Relaxed structures: ScAlO3

In ScAlO3, every Sc atom was replaced by Y, La or Lu. Each began in the structure of ScAlO3, and the atoms and the lattice relaxed within its symmetry.

ScAlO3 (P21/m), relaxed in LDA (GPAW):
{"group": "P2_1/m", "cell": {"a": 5.113, "b": 3.199, "c": 7.38, "beta": 107.42}, "sites": [["Al", "2e", 0.4755, 0.75, 0.8339], ["O", "2e", 0.193, 0.75, 0.6107], ["O", "2e", 0.2331, 0.25, 0.2449], ["O", "2e", 0.3447, 0.25, 0.8941], ["Sc", "2e", 0.0471, 0.75, 0.3266]]}

YAlO3 (P21/m), relaxed in PBEsol (VASP):
{"group": "P2_1/m", "cell": {"a": 5.374, "b": 3.489, "c": 7.53, "beta": 109.32}, "sites": [["Al", "2e", 0.4752, 0.75, 0.8402], ["O", "2e", 0.1885, 0.75, 0.623], ["O", "2e", 0.2434, 0.25, 0.2311], ["O", "2e", 0.3763, 0.25, 0.8918], ["Y", "2e", 0.0536, 0.75, 0.3154]]}

YAlO3 (P21/m), relaxed in LDA (GPAW):
{"group": "P2_1/m", "cell": {"a": 5.325, "b": 3.458, "c": 7.473, "beta": 109.3}, "sites": [["Al", "2e", 0.4747, 0.75, 0.8398], ["O", "2e", 0.1874, 0.75, 0.6221], ["O", "2e", 0.2429, 0.25, 0.2318], ["O", "2e", 0.3742, 0.25, 0.8917], ["Y", "2e", 0.0534, 0.75, 0.3157]]}

LaAlO3 (P21/m), relaxed in r2SCAN (VASP):
{"group": "P2_1/m", "cell": {"a": 5.623, "b": 3.911, "c": 6.793, "beta": 110.16}, "sites": [["Al", "2e", 0.495, 0.75, 0.8451], ["La", "2e", 0.0182, 0.75, 0.2621], ["O", "2e", 0.1926, 0.25, 0.1607], ["O", "2e", 0.1993, 0.75, 0.634], ["O", "2e", 0.4758, 0.25, 0.8784]]}

LuAlO3 (P21/m), relaxed in r2SCAN (VASP):
{"group": "P2_1/m", "cell": {"a": 5.325, "b": 3.418, "c": 7.521, "beta": 108.78}, "sites": [["Al", "2e", 0.4754, 0.75, 0.8394], ["Lu", "2e", 0.0517, 0.75, 0.3178], ["O", "2e", 0.1937, 0.75, 0.6207], ["O", "2e", 0.2414, 0.25, 0.232], ["O", "2e", 0.3696, 0.25, 0.8929]]}

LuAlO3 (P21/m), relaxed in PBEsol (VASP):
{"group": "P2_1/m", "cell": {"a": 5.322, "b": 3.405, "c": 7.528, "beta": 108.73}, "sites": [["Al", "2e", 0.4752, 0.75, 0.8385], ["Lu", "2e", 0.0521, 0.75, 0.3187], ["O", "2e", 0.1928, 0.75, 0.6194], ["O", "2e", 0.2412, 0.25, 0.2343], ["O", "2e", 0.3659, 0.25, 0.893]]}

LuAlO3 (P21/m), relaxed in LDA (GPAW):
{"group": "P2_1/m", "cell": {"a": 5.276, "b": 3.374, "c": 7.473, "beta": 108.72}, "sites": [["Al", "2e", 0.4752, 0.75, 0.8382], ["Lu", "2e", 0.0517, 0.75, 0.319], ["O", "2e", 0.1924, 0.75, 0.6186], ["O", "2e", 0.2401, 0.25, 0.2346], ["O", "2e", 0.364, 0.25, 0.893]]}

LuAlO3 (P21/m), held on the lattice of ScAlO3, relaxed in r2SCAN (VASP):
{"group": "P2_1/m", "cell": {"a": 5.166, "b": 3.244, "c": 7.438, "beta": 107.43}, "sites": [["Al", "2e", 0.4732, 0.75, 0.8403], ["Lu", "2e", 0.0523, 0.75, 0.3187], ["O", "2e", 0.2096, 0.75, 0.6162], ["O", "2e", 0.233, 0.25, 0.2228], ["O", "2e", 0.356, 0.25, 0.8961]]}

LuAlO3 (P21/m), held on the lattice of ScAlO3, relaxed in PBEsol (VASP):
{"group": "P2_1/m", "cell": {"a": 5.163, "b": 3.231, "c": 7.443, "beta": 107.43}, "sites": [["Al", "2e", 0.4723, 0.75, 0.8395], ["Lu", "2e", 0.0535, 0.75, 0.3199], ["O", "2e", 0.2082, 0.75, 0.6153], ["O", "2e", 0.2339, 0.25, 0.2254], ["O", "2e", 0.3516, 0.25, 0.8967]]}

LuAlO3 (P21/m), held on the lattice of ScAlO3, relaxed in LDA (GPAW):
{"group": "P2_1/m", "cell": {"a": 5.113, "b": 3.198, "c": 7.38, "beta": 107.42}, "sites": [["Al", "2e", 0.4725, 0.75, 0.8395], ["Lu", "2e", 0.0532, 0.75, 0.32], ["O", "2e", 0.2088, 0.75, 0.6144], ["O", "2e", 0.2315, 0.25, 0.2245], ["O", "2e", 0.3494, 0.25, 0.8968]]}
